Relaxed structures: BeP2

The amount of Sb in BeP2 was varied, by putting it in place of one P atom (site 2 of 5) in cells of 48 and 24 atoms. In each cell the atoms and the lattice relaxed.

BeP2 (C2/c), relaxed in HSE06:
{"group": "C2/c", "cell": {"a": 10.014, "b": 10.014, "c": 7.9, "beta": 108.42}, "sites": [["Be", "8f", 0.0837, 0.1865, 0.5771], ["Be", "8f", 0.1703, 0.4395, 0.9268], ["P", "4e", 0, 0.0668, 0.75], ["P", "4e", 0, 0.4421, 0.25], ["P", "8f", 0.0805, 0.3119, 0.0794], ["P", "8f", 0.1658, 0.0642, 0.4158], ["P", "8f", 0.2465, 0.3122, 0.7533]]}

BeP2 (C2/c), relaxed in r2SCAN+rVV10+SOC:
{"group": "C2/c", "cell": {"a": 10.027, "b": 10.027, "c": 7.9, "beta": 108.45}, "sites": [["Be", "8f", 0.0836, 0.1865, 0.577], ["Be", "8f", 0.1703, 0.4394, 0.9266], ["P", "4e", 0, 0.067, 0.75], ["P", "4e", 0, 0.4423, 0.25], ["P", "8f", 0.0806, 0.312, 0.0791], ["P", "8f", 0.166, 0.0641, 0.4162], ["P", "8f", 0.2463, 0.3122, 0.7532]]}

Sb substituting for P (site 2 of 5) in BeP2 (C2/c), 3.12% Sb, relaxed in HSE06:
{"group": "C2", "cell": {"a": 15.911, "b": 10.069, "c": 10.069, "beta": 108.58}, "sites": [["Be", "4c", 0.086, 0.5627, 0.169], ["Be", "4c", 0.0862, 0.0615, 0.6684], ["Be", "4c", 0.0884, 0.8169, 0.9203], ["Be", "4c", 0.0966, 0.3015, 0.4092], ["Be", "4c", 0.1617, 0.9352, 0.3322], ["Be", "4c", 0.1632, 0.1889, 0.0791], ["Be", "4c", 0.1636, 0.4366, 0.8366], ["Be", "4c", 0.1646, 0.6918, 0.5814], ["P", "2a", 0, 0.4418, 0], ["P", "2a", 0, 0.9326, 0], ["P", "2b", 0, 0.9414, 0.5], ["P", "4c", 0.0019, 0.692, 0.7599], ["P", "4c", 0.0022, 0.1845, 0.2534], ["P", "4c", 0.0822, 0.3111, 0.9165], ["P", "4c", 0.0823, 0.811, 0.4165], ["P", "4c", 0.085, 0.0619, 0.1644], ["P", "4c", 0.0918, 0.5746, 0.6812], ["P", "4c", 0.1655, 0.94, 0.8316], ["P", "4c", 0.1656, 0.6873, 0.0847], ["P", "4c", 0.1667, 0.4387, 0.3291], ["P", "4c", 0.1672, 0.1833, 0.5832], ["P", "4c", 0.2493, 0.5601, 0.5043], ["P", "4c", 0.2498, 0.3168, 0.749], ["P", "4c", 0.2498, 0.8106, 0.7516], ["P", "4c", 0.2499, 0.0629, 0.0021], ["Sb", "2b", 0, 0.4243, 0.5]]}

Sb substituting for P (site 2 of 5) in BeP2 (C2/c), 3.12% Sb, relaxed in PBEsol:
{"group": "C2", "cell": {"a": 15.85, "b": 10.044, "c": 10.044, "beta": 108.6}, "sites": [["Be", "4c", 0.086, 0.563, 0.1689], ["Be", "4c", 0.0863, 0.0616, 0.6684], ["Be", "4c", 0.0885, 0.8169, 0.9204], ["Be", "4c", 0.0968, 0.3007, 0.4088], ["Be", "4c", 0.1618, 0.9353, 0.3322], ["Be", "4c", 0.1631, 0.1889, 0.0793], ["Be", "4c", 0.1637, 0.4364, 0.8367], ["Be", "4c", 0.1646, 0.6918, 0.5812], ["P", "2a", 0, 0.443, 0], ["P", "2a", 0, 0.9313, 0], ["P", "2b", 0, 0.9426, 0.5], ["P", "4c", 0.0018, 0.692, 0.761], ["P", "4c", 0.0019, 0.1843, 0.2544], ["P", "4c", 0.0829, 0.3113, 0.9167], ["P", "4c", 0.0829, 0.8113, 0.4166], ["P", "4c", 0.0856, 0.0616, 0.1648], ["P", "4c", 0.0927, 0.5747, 0.6821], ["P", "4c", 0.1647, 0.9399, 0.8313], ["P", "4c", 0.165, 0.6875, 0.0842], ["P", "4c", 0.166, 0.4386, 0.3287], ["P", "4c", 0.1667, 0.1834, 0.5828], ["P", "4c", 0.2491, 0.5601, 0.5053], ["P", "4c", 0.2497, 0.0629, 0.0031], ["P", "4c", 0.2498, 0.8097, 0.7516], ["P", "4c", 0.2498, 0.3181, 0.749], ["Sb", "2b", 0, 0.423, 0.5]]}

Sb substituting for P (site 2 of 5) in BeP2 (C2/c), 3.12% Sb, relaxed in r2SCAN:
{"group": "C2", "cell": {"a": 15.948, "b": 10.103, "c": 10.103, "beta": 108.6}, "sites": [["Be", "4c", 0.0862, 0.5627, 0.169], ["Be", "4c", 0.0864, 0.0614, 0.6685], ["Be", "4c", 0.0884, 0.8169, 0.9202], ["Be", "4c", 0.0967, 0.3012, 0.4091], ["Be", "4c", 0.1618, 0.9352, 0.3322], ["Be", "4c", 0.163, 0.1889, 0.079], ["Be", "4c", 0.1635, 0.4368, 0.8366], ["Be", "4c", 0.1643, 0.6918, 0.5815], ["P", "2a", 0, 0.4418, 0], ["P", "2a", 0, 0.9326, 0], ["P", "2b", 0, 0.9415, 0.5], ["P", "4c", 0.0017, 0.6919, 0.7598], ["P", "4c", 0.0021, 0.1845, 0.2534], ["P", "4c", 0.0823, 0.3113, 0.9165], ["P", "4c", 0.0825, 0.8112, 0.4165], ["P", "4c", 0.085, 0.0618, 0.1645], ["P", "4c", 0.0918, 0.5746, 0.6814], ["P", "4c", 0.1654, 0.9399, 0.8316], ["P", "4c", 0.1656, 0.6874, 0.0846], ["P", "4c", 0.1666, 0.4384, 0.3291], ["P", "4c", 0.1672, 0.1833, 0.5829], ["P", "4c", 0.2491, 0.5601, 0.5042], ["P", "4c", 0.2498, 0.063, 0.002], ["P", "4c", 0.2498, 0.3169, 0.749], ["P", "4c", 0.2498, 0.8107, 0.7516], ["Sb", "2b", 0, 0.4241, 0.5]]}

Sb substituting for P (site 2 of 5) in BeP2 (C2/c), 3.12% Sb, relaxed in r2SCAN+rVV10+SOC:
{"group": "C2", "cell": {"a": 15.913, "b": 10.082, "c": 10.081, "beta": 108.6}, "sites": [["Be", "4c", 0.0861, 0.5627, 0.1689], ["Be", "4c", 0.0863, 0.0614, 0.6684], ["Be", "4c", 0.0883, 0.8169, 0.9202], ["Be", "4c", 0.0966, 0.3012, 0.409], ["Be", "4c", 0.1618, 0.9353, 0.3322], ["Be", "4c", 0.1631, 0.1889, 0.0791], ["Be", "4c", 0.1636, 0.4367, 0.8366], ["Be", "4c", 0.1644, 0.6918, 0.5814], ["P", "2a", 0, 0.442, 0], ["P", "2a", 0, 0.9323, 0], ["P", "2b", 0, 0.9416, 0.5], ["P", "4c", 0.0017, 0.6919, 0.76], ["P", "4c", 0.002, 0.1845, 0.2536], ["P", "4c", 0.0824, 0.3113, 0.9165], ["P", "4c", 0.0826, 0.8112, 0.4165], ["P", "4c", 0.0851, 0.0618, 0.1646], ["P", "4c", 0.0919, 0.5746, 0.6815], ["P", "4c", 0.1652, 0.9399, 0.8315], ["P", "4c", 0.1655, 0.6874, 0.0845], ["P", "4c", 0.1664, 0.4385, 0.329], ["P", "4c", 0.1671, 0.1833, 0.5829], ["P", "4c", 0.2491, 0.5601, 0.5044], ["P", "4c", 0.2497, 0.0629, 0.0022], ["P", "4c", 0.2498, 0.3171, 0.749], ["P", "4c", 0.2498, 0.8105, 0.7516], ["Sb", "2b", 0, 0.424, 0.5]]}

Sb substituting for P (site 2 of 5) in BeP2 (C2/c), 6.25% Sb, relaxed in HSE06:
24
Lattice="5.0716 -5.071 0.0099 5.0716 5.071 0.0099 -2.518 0 7.5649" pbc="T T T"
Be 3.121 0.619 0.593
P 8.29 0.656 0.626
Be 5.724 3.217 0.61
P 5.707 -1.939 0.656
P 4.442 -0.597 1.901
P 1.927 1.881 1.927
P 6.958 1.881 1.875
P 4.442 4.446 1.901
P 3.177 -1.939 3.147
Be 5.763 0.619 3.21
P 0.594 0.656 3.177
Be 3.161 3.217 3.192
Be 1.795 -0.714 4.216
P 4.533 2.009 4.29
Be 4.445 -3.169 4.392
P 6.985 -0.648 4.455
P 0.711 -1.887 5.635
P 3.183 -4.402 5.684
P 5.656 -1.887 5.733
Sb 3.183 0.503 5.684
P -0.619 -0.648 6.912
Be 1.921 -3.169 6.975
P 1.833 2.009 7.078
Be 4.571 -0.714 7.151

Sb substituting for P (site 2 of 5) in BeP2 (C2/c), 6.25% Sb, relaxed in PBEsol:
24
Lattice="5.0606 -5.0592 0.0101 5.0606 5.0592 0.0101 -2.5123 0 7.5297" pbc="T T T"
P 5.696 -1.934 0.644
Be 3.114 0.616 0.593
P 8.273 0.655 0.609
Be 5.712 3.21 0.609
P 4.433 -0.583 1.892
P 1.933 1.876 1.922
P 6.932 1.876 1.863
P 4.433 4.429 1.892
P 3.169 -1.934 3.141
Be 5.751 0.616 3.192
P 0.592 0.655 3.176
Be 3.153 3.21 3.175
Be 1.787 -0.718 4.191
P 4.528 2.004 4.257
Be 4.434 -3.157 4.374
P 6.968 -0.645 4.424
P 0.719 -1.884 5.611
P 3.176 -4.381 5.657
P 5.633 -1.884 5.704
Sb 3.176 0.488 5.657
Be 1.919 -3.157 6.941
P -0.615 -0.645 6.89
Be 4.566 -0.718 7.123
P 1.825 2.004 7.058

Sb substituting for P (site 2 of 5) in BeP2 (C2/c), 6.25% Sb, relaxed in r2SCAN:
24
Lattice="5.0896 -5.0884 0.0102 5.0896 5.0884 0.0102 -2.5265 0 7.5806" pbc="T T T"
Be 3.131 0.623 0.594
P 8.319 0.656 0.626
Be 5.743 3.228 0.609
P 5.729 -1.945 0.657
P 4.458 -0.599 1.905
P 1.933 1.888 1.933
P 6.983 1.888 1.878
P 4.458 4.462 1.905
P 3.187 -1.945 3.154
Be 5.785 0.623 3.217
P 0.597 0.656 3.185
Be 3.173 3.228 3.202
Be 1.8 -0.718 4.224
P 4.551 2.016 4.299
Be 4.46 -3.181 4.399
P 7.01 -0.648 4.463
P 0.713 -1.894 5.648
P 3.195 -4.417 5.696
P 5.676 -1.894 5.743
Sb 3.195 0.503 5.696
P -0.62 -0.648 6.929
Be 1.929 -3.181 6.993
P 1.838 2.016 7.092
Be 4.59 -0.718 7.167

Sb substituting for P (site 2 of 5) in BeP2 (C2/c), 6.25% Sb, relaxed in r2SCAN+rVV10+SOC:
24
Lattice="5.0785 -5.0775 0.01 5.0785 5.0775 0.01 -2.5214 0 7.5629" pbc="T T T"
Be 3.125 0.621 0.594
P 8.301 0.656 0.621
Be 5.73 3.221 0.609
P 5.717 -1.941 0.654
P 4.448 -0.595 1.901
P 1.931 1.884 1.93
P 6.965 1.884 1.872
P 4.448 4.451 1.901
P 3.18 -1.941 3.148
Be 5.771 0.621 3.208
P 0.595 0.656 3.181
Be 3.166 3.221 3.193
Be 1.796 -0.717 4.215
P 4.542 2.012 4.286
Be 4.45 -3.173 4.39
P 6.994 -0.647 4.45
P 0.714 -1.89 5.635
P 3.187 -4.406 5.682
P 5.661 -1.89 5.729
Sb 3.187 0.5 5.682
P -0.619 -0.647 6.914
Be 1.925 -3.173 6.975
Be 4.579 -0.717 7.15
P 1.833 2.012 7.078
